Crystal record: K6O2Se (P-31m)

The starting structure is a calculated one, made by putting other elements into a structure from the Materials Project or the Crystallography Open Database and relaxing it with the learned potential PET-OMat.

Structure relaxed by HSE06 in our DFT code. Also run on that structure: the hybrid DD-r2SCANH+SOC (our DFT code). Relaxed separately: r2SCAN (our DFT code) and the machine-learned potential SevenNet-l3i5.

Computing times, on virtual CPUs of a shared AMD EPYC server
Method | k-points | One run
HSE06 (our DFT code) | 4×4×4 | 73 s on 2 CPUs
r2SCAN (our DFT code) | 4×4×4 | 38 s on 1 CPU
MVS (VASP) | 4×4×4 | not given
mBJ (VASP) | 4×4×4 | not given
DD-r2SCANH+SOC (our DFT code) | 2×2×2 | 4.7 min on 2 CPUs
SevenNet-l3i5 | n/a | under 1 s on 1 CPU
One run is the wall time to compute the 9-atom cell from scratch, at fixed geometry with those k-points, plus any analysis of its bands, orbitals and charges, which differs between methods. One run of DD-r2SCANH+SOC (our DFT code) leaves out the run for its permittivity.

DD-r2SCANH is a dielectric-dependent global hybrid on r2SCAN, whose share of exact exchange is 1/ε∞. By the cell's electronic permittivity in r2SCAN, 1/ε∞ is 32.5%.

The crystal is trigonal (P-31m). Its primitive cell in extended XYZ format, in Å:
9
Lattice="6.9726 0 0 -3.4863 6.0384 0 0 0 6.9059" pbc="T T T"
O 0 4.026 0
O 3.486 2.013 0
K 2.641 0 1.418
K 4.332 0 5.488
K -1.32 2.287 1.418
K -2.166 3.752 5.488
K 2.166 3.752 1.418
K 1.32 2.287 5.488
Se 0 0 3.453

K has 2 O at 2.60 and 1 Se at 3.33 Å.

At 0 K, HSE06 finds no imaginary vibration at the zone centre.

Property | Method and value
Band gap (eV) | HSE06 gives 1.94, r2SCAN gives 1.15, DD-r2SCANH+SOC gives 3.32
Formation energy (eV/atom) | HSE06 gives −1.026, r2SCAN gives −1.163, SevenNet-l3i5 gives −1.058
Volume per atom (Å³) | HSE06 gives 32.31, r2SCAN gives 32.04, SevenNet-l3i5 gives 31.69
Bulk modulus (GPa) | SevenNet-l3i5 gives 24
Harmonic-mean electron mass (m_e) | r2SCAN gives 0.393
Shear modulus (GPa) | SevenNet-l3i5 gives 10
Debye temperature from elasticity (K) | SevenNet-l3i5 gives 237

In HSE06 the gap is direct. mBJ in the program VASP disagrees on the harmonic-mean electron mass, giving 0.589 m_e.